Relaxed structures: MgCd3Se2Te2

In MgCd3Se2Te2, a fraction x of the Te atoms was replaced by S. Every composition used one cell of 16 atoms with 4 of these sites, and the atoms and the lattice relaxed.

MgCd3Se2Te2 (Pm), relaxed in PBEsol (GPAW):
{"group": "Pm", "cell": {"a": 7.236, "b": 4.425, "c": 7.645, "beta": 90.0}, "sites": [["Cd", "1a", 0.486, 0, 0.1672], ["Cd", "1b", 0.0117, 0.5, 0.3349], ["Cd", "1b", 0.4864, 0.5, 0.6663], ["Mg", "1a", 0.0214, 0, 0.8314], ["Se", "1a", 0.3754, 0, 0.8329], ["Se", "1b", 0.3765, 0.5, 0.3333], ["Te", "1a", 0.8728, 0, 0.1623], ["Te", "1b", 0.8732, 0.5, 0.6717]]}

MgCd3Se2TeS (Pm), relaxed in PBEsol (GPAW):
{"group": "Pm", "cell": {"a": 7.011, "b": 4.303, "c": 7.448, "beta": 90.09}, "sites": [["Cd", "1a", 0.5192, 0, 0.8345], ["Cd", "1b", 0.0019, 0.5, 0.6872], ["Cd", "1b", 0.4774, 0.5, 0.3349], ["Mg", "1a", 0.003, 0, 0.1402], ["S", "1a", 0.8809, 0, 0.8341], ["Se", "1a", 0.3679, 0, 0.1587], ["Se", "1b", 0.3791, 0.5, 0.6762], ["Te", "1b", 0.874, 0.5, 0.3342]]}

MgCd3Se2TeS (Pm), relaxed in PBE (CP2K):
{"group": "Pm", "cell": {"a": 7.165, "b": 4.403, "c": 7.607, "beta": 90.16}, "sites": [["Cd", "1a", 0.5192, 0, 0.8345], ["Cd", "1b", 0.0021, 0.5, 0.6877], ["Cd", "1b", 0.4763, 0.5, 0.3342], ["Mg", "1a", 0.0039, 0, 0.1411], ["S", "1a", 0.8813, 0, 0.8353], ["Se", "1a", 0.3672, 0, 0.1586], ["Se", "1b", 0.3794, 0.5, 0.6759], ["Te", "1b", 0.8742, 0.5, 0.3327]]}

MgCd3Se2S2 (Pm), relaxed in PBEsol (GPAW):
{"group": "Pm", "cell": {"a": 6.814, "b": 4.183, "c": 7.228, "beta": 90.02}, "sites": [["Cd", "1a", 0.5136, 0, 0.6698], ["Cd", "1a", 0.9888, 0, 0.3342], ["Cd", "1b", 0.5116, 0.5, 0.1638], ["Mg", "1b", 0.9849, 0.5, 0.8322], ["S", "1a", 0.8835, 0, 0.6731], ["S", "1b", 0.8812, 0.5, 0.1609], ["Se", "1a", 0.3753, 0, 0.3342], ["Se", "1b", 0.3645, 0.5, 0.8318]]}

MgCd3Se2S2 (Pm), relaxed in PBE (CP2K):
{"group": "Pm", "cell": {"a": 6.964, "b": 4.271, "c": 7.383, "beta": 90.1}, "sites": [["Cd", "1a", 0.5107, 0, 0.162], ["Cd", "1b", 0.5133, 0.5, 0.6684], ["Cd", "1b", 0.9899, 0.5, 0.3352], ["Mg", "1a", 0.9858, 0, 0.8352], ["S", "1a", 0.8803, 0, 0.1619], ["S", "1b", 0.8831, 0.5, 0.6746], ["Se", "1a", 0.3645, 0, 0.8301], ["Se", "1b", 0.3757, 0.5, 0.3327]]}
